Computed properties of Hg3GeS2Se2 (Cmmm)

Hg3GeS2Se2 was modelled from Pb3SnS2Se2 (Cmmm; itself made from PbSe by substitution) by replacing Sn by Ge, then replacing Pb by Hg.

Structure relaxed by r2SCAN in the program VASP. Also run on that structure: RPA@r2SCAN (VASP). Relaxed separately: PBEsol (VASP).

Computing times, on virtual CPUs of a shared Intel Xeon server
Method | k-points | One run
r2SCAN (VASP) | 5×5×8 | 3.2 min on 4 CPUs
PBEsol (VASP) | 5×5×8 | 2.6 min on 1 CPU
rSCAN (VASP) | 5×5×8 | 4.1 min on 2 CPUs
TASK (VASP) | 5×5×8 | 2.7 min on 2 CPUs
HSE06 (VASP) | 6×6×8 | 35 min on 16 CPUs
HSE12 (VASP) | 3×3×5 | 8.1 min on 16 CPUs
RPA@r2SCAN (VASP) | n/a | 7.6 h on 16 CPUs
One run is the wall time to compute the 8-atom cell from scratch, at fixed geometry with those k-points, plus any analysis of its bands, orbitals and charges, which differs between methods. HSE06 (VASP) takes its exact exchange from every second k-point along each axis. The RPA's time for a cell covers about twenty starts of its program, on the primitive cell and several k-meshes, which count as one run.

A machine-learned potential finds that this structure, once disturbed, distorts and gains at least 94 meV per atom. The formation energy's elemental references include the S8 molecule. The RPA's numerical error is about 5 meV per atom in a crystal with a clear gap and 15 in one without, or at times three times that, so it doesn't resolve smaller differences. Optical values are for the mean permittivity over polarisations, from direct transitions, broadened by 0.1 eV or more, and lack excitons, local fields and phonons. They have a k-mesh of their own (8×8×12), which can leave them a few per cent off. Free electrons have Gaussian fillings of 0.2 eV here, and an assumed damping of 0.1 eV. In tests on known metals, the reflectance of orange or red light was typically 5 points off, but up to 30 in coloured ones such as copper and gold. In tests on known crystals, the index and extinction at 193 nm were typically 0.1 off, and at times 0.6.

The crystal is orthorhombic (Cmmm). Its primitive cell in POSCAR format:
Hg3GeS2Se2
1.0
3.9311 -5.6945 0
3.9311 5.6945 0
0 0 3.9211
S Se Ge Hg
2 2 1 3
Direct
0.2341 0.7659 0.5
0.7659 0.2341 0.5
0.2405 0.2405 0
0.7595 0.7595 0
0 0 0.5
0.5 0 0
0.5 0.5 0.5
0 0.5 0

Property | r2SCAN | PBEsol | RPA@r2SCAN
Formation energy (eV/atom) | −0.096 | −0.123 | −0.111
Volume per atom (Å³) | 21.94 | 21.21 | n/a
Reflectance at 589 nm (%) | 40.7 | 45.1 | n/a
Refractive index at 589 nm | 3.42 | 3.89 | n/a
Extinction coefficient at 193 nm | 1.69 | 1.67 | n/a
Bulk modulus (GPa) | n/a | 75 | n/a

It has no band gap in r2SCAN. It has none in HSE06 either.

At 0 K, the machine-learned potential PET-OMat-S finds it unstable, with imaginary vibration at the zone centre (down to 82i cm⁻¹).